Relaxed structures: LiZnB2

In LiZnB2 at 6 GPa, every Zn atom was replaced by Ag, Cd or Hg. Each began in the structure of LiZnB2, and the atoms and the lattice relaxed at 6 GPa within its symmetry.

LiZnB2 (P-6m2), at 6 GPa, relaxed in RPBE+D3 (GPAW):
{"group": "P-6m2", "cell": {"a": 3.784, "c": 3.183}, "sites": [["B", "1c", "1/3", "2/3", 0], ["B", "1d", "1/3", "2/3", 0.5], ["Li", "1b", 0, 0, 0.5], ["Zn", "1e", "2/3", "1/3", 0]]}

LiZnB2 (P-6m2), at 6 GPa, relaxed in PBE+D3 (CP2K):
{"group": "P-6m2", "cell": {"a": 3.748, "c": 3.153}, "sites": [["B", "1c", "1/3", "2/3", 0], ["B", "1d", "1/3", "2/3", 0.5], ["Li", "1b", 0, 0, 0.5], ["Zn", "1e", "2/3", "1/3", 0]]}

LiAgB2 (P-6m2), at 6 GPa, relaxed in PBE (VASP):
{"group": "P-6m2", "cell": {"a": 4.037, "c": 3.127}, "sites": [["Ag", "1e", "2/3", "1/3", 0], ["B", "1c", "1/3", "2/3", 0], ["B", "1d", "1/3", "2/3", 0.5], ["Li", "1b", 0, 0, 0.5]]}

LiAgB2 (P-6m2), at 6 GPa, relaxed in RPBE+D3 (GPAW):
{"group": "P-6m2", "cell": {"a": 4.019, "c": 3.13}, "sites": [["Ag", "1e", "2/3", "1/3", 0], ["B", "1c", "1/3", "2/3", 0], ["B", "1d", "1/3", "2/3", 0.5], ["Li", "1b", 0, 0, 0.5]]}

LiAgB2 (P-6m2), at 6 GPa, relaxed in PBE+D3 (CP2K):
{"group": "P-6m2", "cell": {"a": 3.984, "c": 3.099}, "sites": [["Ag", "1e", "2/3", "1/3", 0], ["B", "1c", "1/3", "2/3", 0], ["B", "1d", "1/3", "2/3", 0.5], ["Li", "1b", 0, 0, 0.5]]}

LiCdB2 (P-6m2), at 6 GPa, relaxed in PBE (VASP):
{"group": "P-6m2", "cell": {"a": 4.1, "c": 3.217}, "sites": [["B", "1c", "1/3", "2/3", 0], ["B", "1d", "1/3", "2/3", 0.5], ["Cd", "1e", "2/3", "1/3", 0], ["Li", "1b", 0, 0, 0.5]]}

LiCdB2 (P-6m2), at 6 GPa, relaxed in RPBE+D3 (GPAW):
{"group": "P-6m2", "cell": {"a": 4.081, "c": 3.224}, "sites": [["B", "1c", "1/3", "2/3", 0], ["B", "1d", "1/3", "2/3", 0.5], ["Cd", "1e", "2/3", "1/3", 0], ["Li", "1b", 0, 0, 0.5]]}

LiCdB2 (P-6m2), at 6 GPa, relaxed in PBE+D3 (CP2K):
{"group": "P-6m2", "cell": {"a": 4.049, "c": 3.197}, "sites": [["B", "1c", "1/3", "2/3", 0], ["B", "1d", "1/3", "2/3", 0.5], ["Cd", "1e", "2/3", "1/3", 0], ["Li", "1b", 0, 0, 0.5]]}

LiHgB2 (P-6m2), at 6 GPa, relaxed in PBE (VASP):
{"group": "P-6m2", "cell": {"a": 4.286, "c": 3.168}, "sites": [["B", "1c", "1/3", "2/3", 0], ["B", "1d", "1/3", "2/3", 0.5], ["Hg", "1e", "2/3", "1/3", 0], ["Li", "1b", 0, 0, 0.5]]}

LiHgB2 (P-6m2), at 6 GPa, relaxed in RPBE+D3 (GPAW):
{"group": "P-6m2", "cell": {"a": 4.276, "c": 3.178}, "sites": [["B", "1c", "1/3", "2/3", 0], ["B", "1d", "1/3", "2/3", 0.5], ["Hg", "1e", "2/3", "1/3", 0], ["Li", "1b", 0, 0, 0.5]]}

LiHgB2 (P-6m2), at 6 GPa, relaxed in PBE+D3 (CP2K):
{"group": "P-6m2", "cell": {"a": 4.231, "c": 3.15}, "sites": [["B", "1c", "1/3", "2/3", 0], ["B", "1d", "1/3", "2/3", 0.5], ["Hg", "1e", "2/3", "1/3", 0], ["Li", "1b", 0, 0, 0.5]]}
